Crystal record: ScAsO3 (R3m)

This crystal was built from LuBiO3 (R3c) by replacing Bi by As, then replacing Lu by Sc.

How was it computed?
The geometry is from HSE06 (our DFT code, 420 eV cutoff) under symmetry constraints. Values from r2SCAN (our DFT code), the hybrid PBEsol0+SOC (our DFT code) and the machine-learned potential MACE-MPA-0 follow a separate relaxation.

Computing times, on virtual CPUs of a shared AMD EPYC server
Method | k-points | One run
HSE06 (our DFT code) | 6×6×6 | 31 s on 2 CPUs
r2SCAN (our DFT code) | 6×6×6 | 18 s on 1 CPU
r2SCAN+D3(BJ) (our DFT code) | 6×6×6 | 9.5 s on 1 CPU
mTASK (VASP) | 6×6×6 | not given
PBEsol0+SOC (our DFT code) | 4×4×4 | 1.9 min on 2 CPUs
HSE06+BSE (VASP) | 7×7×7 | not given
MACE-MPA-0 | n/a | under 1 s on 1 CPU
One run is the wall time to compute the 5-atom cell from scratch, at fixed geometry with those k-points, plus any analysis of its bands, orbitals and charges, which differs between methods. Semilocal runs correct the energies, forces and stresses of PBEsol0+SOC (our DFT code) for a coarse k-mesh, and a single run's time leaves them out. The time of a method with +BSE in its name includes its semilocal bands and screening, but not the run whose gap it borrows.

The PBEsol0+SOC k-mesh misses a band edge, which was reached by a step of 0.12 eV along the r2SCAN bands. PBEsol0 is a global hybrid on PBEsol.

Where are the atoms?
The crystal is trigonal (R3m). Its primitive cell in extended XYZ format, in Å:
5
Lattice="0 3.3099 2.5576 -2.8665 -1.655 2.5576 2.8665 -1.655 2.5576" pbc="T T T"
O 0 -1.467 5.913
O -1.27 0.733 5.913
O 1.27 0.733 5.913
Sc 0 0 7.631
As 0 0 4.874

Sc has 6 O at 2.03 to 2.26 Å; As has 3 O at 1.80 Å.

What is known of its stability?
At 0 K, PBEsol in the program VASP finds no imaginary vibration at the zone centre.

What does the calculation predict?
Property | HSE06 | r2SCAN | PBEsol0+SOC | MACE-MPA-0
Band gap (eV) | 5.69 | 4.64 | 6.37 | n/a
Formation energy (eV/atom) | −2.463 | −2.544 | n/a | −2.523
Volume per atom (Å³) | 14.56 | 14.53 | 14.12 | 15.16
Bulk modulus (GPa) | 93 | 93 | 98 | 81
Harmonic-mean electron mass (m_e) | n/a | 1.156 | n/a | n/a
Harmonic-mean hole mass (m_e) | n/a | 1.86 | n/a | n/a
Shear modulus (GPa) | 33 | 33 | 35 | 34
Debye temperature from elasticity (K) | 402 | 399 | 412 | 408
Highest TO phonon at Γ (cm⁻¹) | n/a | n/a | 777 | 696

In HSE06 the gap is indirect. mTASK in the program VASP disagrees on the harmonic-mean electron mass, giving 2.224 m_e. Excitons were added by the Bethe-Salpeter equation (HSE06+BSE, in VASP), on PBEsol bands moved rigidly to the gap of HSE06. In tests, such excitons' binding energies lay up to 35% above those of published calculations. The ions are held still. In a polar crystal their screening weakens the real binding, at times severalfold if it is well under 1 eV. The equation's k-mesh and limited bands can put its refractive index 5% off, or 10% near the absorption edge. HSE06's gap is often 1 to 3 eV too narrow in a wide-gap crystal, and about 1 eV in a thin film, which puts the excitons too low by as much, and an index up to 15% too high. In HSE06+BSE, the lowest direct exciton's binding energy is 0.95 eV, the lowest bright exciton's energy is 5.01 eV and the mean refractive index at 589 nm is 2.12. The binding energy counts from the smallest direct gap, and that exciton is dark or weak.